Relaxed structures: NbW3S5Se3

Biaxial strain was applied to NbW3S5Se3 in the (001) plane. Positive strain is tensile. Indices refer to the conventional cell of the ordered crystal (Pm). The atoms and the rest of the lattice relaxed, so that the only stress is the imposed one.

NbW3S5Se3 (Pm), +0.75% biaxial strain in the (001) plane, relaxed in PBE+D3(BJ) (VASP):
{"group": "Pm", "cell": {"a": 5.642, "b": 3.258, "c": 12.265, "beta": 90.6}, "sites": [["Nb", "1a", 0.3419, 0, 0.7489], ["S", "1a", 0.325, 0, 0.1284], ["S", "1a", 0.3301, 0, 0.3794], ["S", "1a", 0.6746, 0, 0.6225], ["S", "1a", 0.68, 0, 0.8751], ["S", "1b", 0.8306, 0.5, 0.377], ["Se", "1b", 0.1647, 0.5, 0.609], ["Se", "1b", 0.1715, 0.5, 0.8891], ["Se", "1b", 0.8241, 0.5, 0.1144], ["W", "1a", 0.6581, 0, 0.2537], ["W", "1b", 0.1638, 0.5, 0.2535], ["W", "1b", 0.8357, 0.5, 0.7489]]}

NbW3S5Se3 (Pm), +1.5% biaxial strain in the (001) plane, relaxed in PBE+D3(BJ) (VASP):
{"group": "Pm", "cell": {"a": 5.684, "b": 3.283, "c": 12.236, "beta": 90.58}, "sites": [["Nb", "1a", 0.3432, 0, 0.7489], ["S", "1a", 0.3253, 0, 0.1287], ["S", "1a", 0.3301, 0, 0.3791], ["S", "1a", 0.6749, 0, 0.6226], ["S", "1a", 0.6801, 0, 0.8751], ["S", "1b", 0.8308, 0.5, 0.3765], ["Se", "1b", 0.1641, 0.5, 0.6099], ["Se", "1b", 0.1707, 0.5, 0.8883], ["Se", "1b", 0.8244, 0.5, 0.1148], ["W", "1a", 0.658, 0, 0.2537], ["W", "1b", 0.1642, 0.5, 0.2535], ["W", "1b", 0.834, 0.5, 0.749]]}

NbW3S5Se3 (Pm), +2.25% biaxial strain in the (001) plane, relaxed in PBE+D3(BJ) (VASP):
{"group": "Pm", "cell": {"a": 5.726, "b": 3.307, "c": 12.209, "beta": 90.59}, "sites": [["Nb", "1a", 0.3439, 0, 0.7489], ["S", "1a", 0.3255, 0, 0.129], ["S", "1a", 0.3301, 0, 0.3788], ["S", "1a", 0.6752, 0, 0.6228], ["S", "1a", 0.6803, 0, 0.8749], ["S", "1b", 0.8309, 0.5, 0.376], ["Se", "1b", 0.1637, 0.5, 0.6106], ["Se", "1b", 0.1702, 0.5, 0.8876], ["Se", "1b", 0.8246, 0.5, 0.1152], ["W", "1a", 0.6579, 0, 0.2537], ["W", "1b", 0.1646, 0.5, 0.2535], ["W", "1b", 0.8331, 0.5, 0.749]]}

NbW3S5Se3 (Pm), +2.25% biaxial strain in the (001) plane, other dimensions held, relaxed in PBE+D3(BJ) (VASP):
{"group": "Pm", "cell": {"a": 5.726, "b": 3.307, "c": 12.299, "beta": 90.61}, "sites": [["Nb", "1a", 0.3436, 0, 0.7489], ["S", "1a", 0.3251, 0, 0.1298], ["S", "1a", 0.3301, 0, 0.378], ["S", "1a", 0.6751, 0, 0.6238], ["S", "1a", 0.6805, 0, 0.8739], ["S", "1b", 0.8309, 0.5, 0.3752], ["Se", "1b", 0.1639, 0.5, 0.6114], ["Se", "1b", 0.1707, 0.5, 0.8869], ["Se", "1b", 0.8243, 0.5, 0.1161], ["W", "1a", 0.6577, 0, 0.2536], ["W", "1b", 0.1644, 0.5, 0.2534], ["W", "1b", 0.8338, 0.5, 0.749]]}
